Relaxed structures: CoFe

In CoFe, every Fe atom was replaced by Mn or Cu. Each began in the structure of CoFe, and the atoms and the lattice relaxed within its symmetry.

CoMn (C2/m), spin-polarized, relaxed in PBE:
{"group": "C2/m", "cell": {"a": 9.065, "b": 2.8, "c": 8.08, "beta": 117.19}, "sites": [["Co", "4i", 0.1239, 0, 0.687], ["Co", "4i", 0.1259, 0.5, 0.9389], ["Mn", "4i", 0.1242, 0, 0.1882], ["Mn", "4i", 0.1259, 0.5, 0.4407]]}

CoCu (C2/m), spin-polarized, relaxed in PBE:
{"group": "C2/m", "cell": {"a": 11.105, "b": 2.523, "c": 8.401, "beta": 128.86}, "sites": [["Co", "4i", 0.0682, 0.5, 0.6934], ["Co", "4i", 0.1959, 0.5, 0.0633], ["Cu", "4i", 0.0612, 0, 0.1849], ["Cu", "4i", 0.1854, 0, 0.5607]]}
